Relaxed structures: PuAl2

In PuAl2, every Al atom was replaced by Ni, In or Pt. Each began in the structure of PuAl2, and the atoms and the lattice relaxed within its symmetry.

PuAl2 (Fd-3m), spin-polarized, not the ground state, relaxed in LDA (our DFT code):
{"group": "Fd-3m", "origin": 2, "cell": {"a": 7.633}, "sites": [["Al", "16d", 0, 0, 0.5], ["Pu", "8a", 0.125, 0.125, 0.125]]}

PuAl2 (Fd-3m), spin-polarized, not the ground state, relaxed in rMS-RPBEl (VASP):
{"group": "Fd-3m", "origin": 2, "cell": {"a": 7.767}, "sites": [["Al", "16d", 0, 0, 0.5], ["Pu", "8a", 0.125, 0.125, 0.125]]}

PuAl2 (Fd-3m), spin-polarized, not the ground state, relaxed in HISS (our DFT code):
{"group": "Fd-3m", "origin": 2, "cell": {"a": 7.832}, "sites": [["Al", "16d", 0, 0, 0.5], ["Pu", "8a", 0.125, 0.125, 0.125]]}

PuNi2 (Fd-3m), spin-polarized, relaxed in LDA (our DFT code):
{"group": "Fd-3m", "origin": 2, "cell": {"a": 6.901}, "sites": [["Ni", "16d", 0, 0, 0.5], ["Pu", "8a", 0.125, 0.125, 0.125]]}

PuNi2 (Fd-3m), spin-polarized, relaxed in rMS-RPBEl (VASP):
{"group": "Fd-3m", "origin": 2, "cell": {"a": 6.999}, "sites": [["Ni", "16d", 0, 0, 0.5], ["Pu", "8a", 0.125, 0.125, 0.125]]}

PuIn2 (Fd-3m), spin-polarized, relaxed in LDA (our DFT code):
{"group": "Fd-3m", "origin": 2, "cell": {"a": 8.269}, "sites": [["In", "16d", 0, 0, 0.5], ["Pu", "8a", 0.125, 0.125, 0.125]]}

PuIn2 (Fd-3m), spin-polarized, relaxed in rMS-RPBEl (VASP):
{"group": "Fd-3m", "origin": 2, "cell": {"a": 8.458}, "sites": [["In", "16d", 0, 0, 0.5], ["Pu", "8a", 0.125, 0.125, 0.125]]}

PuIn2 (Fd-3m), spin-polarized, relaxed in r2SCAN (our DFT code):
{"group": "Fd-3m", "origin": 2, "cell": {"a": 8.509}, "sites": [["In", "16d", 0, 0, 0.5], ["Pu", "8a", 0.125, 0.125, 0.125]]}

PuIn2 (Fd-3m), spin-polarized, relaxed in HISS (our DFT code):
{"group": "Fd-3m", "origin": 2, "cell": {"a": 8.465}, "sites": [["In", "16d", 0, 0, 0.5], ["Pu", "8a", 0.125, 0.125, 0.125]]}

PuIn2 (Fd-3m), spin-polarized, relaxed in HSE06 (our DFT code):
{"group": "Fd-3m", "origin": 2, "cell": {"a": 8.502}, "sites": [["In", "16d", 0, 0, 0.5], ["Pu", "8a", 0.125, 0.125, 0.125]]}

PuPt2 (Fd-3m), spin-polarized, relaxed in LDA (our DFT code):
{"group": "Fd-3m", "origin": 2, "cell": {"a": 7.542}, "sites": [["Pt", "16d", 0, 0, 0.5], ["Pu", "8a", 0.125, 0.125, 0.125]]}

PuPt2 (Fd-3m), spin-polarized, relaxed in rMS-RPBEl (VASP):
{"group": "Fd-3m", "origin": 2, "cell": {"a": 7.599}, "sites": [["Pt", "16d", 0, 0, 0.5], ["Pu", "8a", 0.125, 0.125, 0.125]]}
